Relaxed structures: TaNb4W5

One point defect at a time was put into TaNb4W5: W vacancy (site 1 of 3); W vacancy (site 2 of 3); Nb-on-W antisite (site 2 of 3). The perfect cell has 40 atoms. Its lattice was held, and the atoms relaxed.

TaNb4W5 (P4/mmm), relaxed in r2SCAN+rVV10:
{"group": "P4/mmm", "cell": {"a": 3.218, "c": 16.091}, "sites": [["Nb", "2g", 0, 0, 0.1998], ["Nb", "2g", 0, 0, 0.3999], ["Ta", "1a", 0, 0, 0], ["W", "1d", 0.5, 0.5, 0.5], ["W", "2h", 0.5, 0.5, 0.1001], ["W", "2h", 0.5, 0.5, 0.3]]}

A neutral W vacancy (site 1 of 3) in TaNb4W5 (P4/mmm), 40-atom cell, relaxed in r2SCAN:
{"group": "I4/mmm", "cell": {"a": 6.453, "c": 32.267}, "sites": [["Nb", "16m", 0.248, 0.248, 0.4508], ["Nb", "16m", 0.2497, 0.2497, 0.1495], ["Ta", "8f", 0.25, 0.25, 0.25], ["W", "2a", 0, 0, 0], ["W", "4c", 0, 0.5, 0], ["W", "4e", 0, 0, 0.0996], ["W", "4e", 0, 0, 0.2001], ["W", "4e", 0, 0, 0.3003], ["W", "4e", 0, 0, 0.3997], ["W", "8g", 0, 0.5, 0.099], ["W", "8g", 0, 0.5, 0.1997]]}

A neutral W vacancy (site 1 of 3) in TaNb4W5 (P4/mmm), 40-atom cell, relaxed in PBEsol:
{"group": "I4/mmm", "cell": {"a": 6.412, "c": 32.064}, "sites": [["Nb", "16m", 0.248, 0.248, 0.4508], ["Nb", "16m", 0.2497, 0.2497, 0.1495], ["Ta", "8f", 0.25, 0.25, 0.25], ["W", "2a", 0, 0, 0], ["W", "4c", 0, 0.5, 0], ["W", "4e", 0, 0, 0.0994], ["W", "4e", 0, 0, 0.2], ["W", "4e", 0, 0, 0.3004], ["W", "4e", 0, 0, 0.3998], ["W", "8g", 0, 0.5, 0.099], ["W", "8g", 0, 0.5, 0.1996]]}

A neutral W vacancy (site 2 of 3) in TaNb4W5 (P4/mmm), 40-atom cell, relaxed in r2SCAN:
{"group": "I4mm", "cell": {"a": 6.453, "c": 32.267}, "sites": [["Nb", "8c", 0.2476, 0.2476, 0.3491], ["Nb", "8c", 0.2496, 0.2496, 0.9494], ["Nb", "8c", 0.2498, 0.2498, 0.6506], ["Nb", "8c", 0.25, 0.25, 0.55], ["Ta", "8c", 0.2479, 0.2479, 0.2508], ["W", "2a", 0, 0, 0.0001], ["W", "2a", 0, 0, 0.1002], ["W", "2a", 0, 0, 0.1998], ["W", "2a", 0, 0, 0.4003], ["W", "2a", 0, 0, 0.4998], ["W", "2a", 0, 0, 0.5999], ["W", "2a", 0, 0, 0.7003], ["W", "2a", 0, 0, 0.7999], ["W", "2a", 0, 0, 0.8995], ["W", "4b", 0, 0.5, 0.1002], ["W", "4b", 0, 0.5, 0.201], ["W", "4b", 0, 0.5, 0.3002], ["W", "4b", 0, 0.5, 0.399], ["W", "4b", 0, 0.5, 0.4997]]}

A neutral W vacancy (site 2 of 3) in TaNb4W5 (P4/mmm), 40-atom cell, relaxed in PBEsol:
{"group": "I4mm", "cell": {"a": 6.412, "c": 32.064}, "sites": [["Nb", "8c", 0.2476, 0.2476, 0.3491], ["Nb", "8c", 0.2497, 0.2497, 0.9495], ["Nb", "8c", 0.2498, 0.2498, 0.6505], ["Nb", "8c", 0.25, 0.25, 0.55], ["Ta", "8c", 0.2478, 0.2478, 0.2508], ["W", "2a", 0, 0, 0.0001], ["W", "2a", 0, 0, 0.1001], ["W", "2a", 0, 0, 0.1998], ["W", "2a", 0, 0, 0.4003], ["W", "2a", 0, 0, 0.4998], ["W", "2a", 0, 0, 0.5999], ["W", "2a", 0, 0, 0.7003], ["W", "2a", 0, 0, 0.8], ["W", "2a", 0, 0, 0.8994], ["W", "4b", 0, 0.5, 0.1002], ["W", "4b", 0, 0.5, 0.2008], ["W", "4b", 0, 0.5, 0.3003], ["W", "4b", 0, 0.5, 0.3991], ["W", "4b", 0, 0.5, 0.4997]]}

A neutral Nb-on-W antisite (site 2 of 3) in TaNb4W5 (P4/mmm), 40-atom cell, relaxed in r2SCAN:
{"group": "I4mm", "cell": {"a": 6.453, "c": 32.267}, "sites": [["Nb", "2a", 0, 0, 0.3004], ["Nb", "8c", 0.2485, 0.2485, 0.8503], ["Nb", "8c", 0.25, 0.25, 0.1499], ["Nb", "8c", 0.25, 0.25, 0.9502], ["Nb", "8c", 0.25, 0.25, 0.05], ["Ta", "8c", 0.2484, 0.2484, 0.7495], ["W", "2a", 0, 0, 0.0001], ["W", "2a", 0, 0, 0.1], ["W", "2a", 0, 0, 0.1999], ["W", "2a", 0, 0, 0.4002], ["W", "2a", 0, 0, 0.5], ["W", "2a", 0, 0, 0.5999], ["W", "2a", 0, 0, 0.6997], ["W", "2a", 0, 0, 0.8], ["W", "2a", 0, 0, 0.9], ["W", "4b", 0, 0.5, 0.0001], ["W", "4b", 0, 0.5, 0.0999], ["W", "4b", 0, 0.5, 0.1997], ["W", "4b", 0, 0.5, 0.3], ["W", "4b", 0, 0.5, 0.4002]]}

A neutral Nb-on-W antisite (site 2 of 3) in TaNb4W5 (P4/mmm), 40-atom cell, relaxed in PBEsol:
{"group": "I4mm", "cell": {"a": 6.412, "c": 32.064}, "sites": [["Nb", "2a", 0, 0, 0.3005], ["Nb", "8c", 0.2488, 0.2488, 0.8504], ["Nb", "8c", 0.25, 0.25, 0.9502], ["Nb", "8c", 0.25, 0.25, 0.1498], ["Nb", "8c", 0.25, 0.25, 0.05], ["Ta", "8c", 0.2487, 0.2487, 0.7496], ["W", "2a", 0, 0, 0], ["W", "2a", 0, 0, 0.0999], ["W", "2a", 0, 0, 0.1997], ["W", "2a", 0, 0, 0.4003], ["W", "2a", 0, 0, 0.5], ["W", "2a", 0, 0, 0.5998], ["W", "2a", 0, 0, 0.6997], ["W", "2a", 0, 0, 0.8001], ["W", "2a", 0, 0, 0.9001], ["W", "4b", 0, 0.5, 0.0001], ["W", "4b", 0, 0.5, 0.0998], ["W", "4b", 0, 0.5, 0.1996], ["W", "4b", 0, 0.5, 0.3001], ["W", "4b", 0, 0.5, 0.4002]]}

A neutral Nb-on-W antisite (site 2 of 3) in TaNb4W5 (P4/mmm), 40-atom cell, relaxed in r2SCAN+rVV10:
{"group": "I4mm", "cell": {"a": 6.437, "c": 32.183}, "sites": [["Nb", "2a", 0, 0, 0.3004], ["Nb", "8c", 0.2486, 0.2486, 0.8503], ["Nb", "8c", 0.25, 0.25, 0.1499], ["Nb", "8c", 0.25, 0.25, 0.9502], ["Nb", "8c", 0.25, 0.25, 0.05], ["Ta", "8c", 0.2485, 0.2485, 0.7495], ["W", "2a", 0, 0, 0.0001], ["W", "2a", 0, 0, 0.1], ["W", "2a", 0, 0, 0.1999], ["W", "2a", 0, 0, 0.4002], ["W", "2a", 0, 0, 0.5], ["W", "2a", 0, 0, 0.5999], ["W", "2a", 0, 0, 0.6997], ["W", "2a", 0, 0, 0.8], ["W", "2a", 0, 0, 0.9], ["W", "4b", 0, 0.5, 0.0001], ["W", "4b", 0, 0.5, 0.0999], ["W", "4b", 0, 0.5, 0.1997], ["W", "4b", 0, 0.5, 0.3], ["W", "4b", 0, 0.5, 0.4002]]}
